Crystal record: Y4CPb2 (I4/mmm)

Y4CPb2 was derived from Y4CSn2 (I4/mmm) by replacing Sn by Pb.

We optimised the atoms and lattice with plane-wave r2SCAN in our DFT code, keeping the symmetry. For comparison we relaxed it with PBEsol (our DFT code) and the machine-learned potential SevenNet-l3i5.

Computing times, on virtual CPUs of a shared AMD EPYC server
Method | k-points | One run
r2SCAN (our DFT code) | 8×8×8 | 75 s on 1 CPU
r2SCAN (VASP) | 8×8×8 | not given
PBEsol (our DFT code) | 8×8×8 | 44 s on 1 CPU
SCAN+rVV10 (VASP) | 8×8×8 | not given
LAK (VASP) | 8×8×8 | not given
HSE06 (our DFT code) | 8×8×8 | 34 s on 12 CPUs
SevenNet-l3i5 | n/a | under 1 s on 1 CPU
One run is the wall time to compute the 7-atom cell from scratch, at fixed geometry with those k-points, plus any analysis of its bands, orbitals and charges, which differs between methods.

The formation energy's elemental references include diamond-cubic C.

The crystal is tetragonal (I4/mmm). Its primitive cell in POSCAR format:
Y4CPb2
1.0
0 -4.8135 0
-4.8135 0 0
2.4067 -2.4067 -8.0224
C Y Pb
1 4 2
Direct
0 0 0
0.5 0 0
0 0.5 0
0.1587 0.8413 0.6825
0.8413 0.1587 0.3175
0.3579 0.6421 0.2841
0.6421 0.3579 0.7159

Property | r2SCAN | PBEsol | SevenNet-l3i5
Formation energy (eV/atom) | −0.806 | −0.645 | −0.589
Volume per atom (Å³) | 26.55 | 25.75 | 26.69
Bulk modulus (GPa) | n/a | 69 | 64
Shear modulus (GPa) | n/a | 41 | 18
Debye temperature from elasticity (K) | n/a | 267 | 180
Highest TO phonon at Γ (cm⁻¹) | n/a | 468 | 417

It has no band gap in r2SCAN. It has none in HSE06 either.

At 0 K, PBEsol finds no imaginary vibration at the zone centre.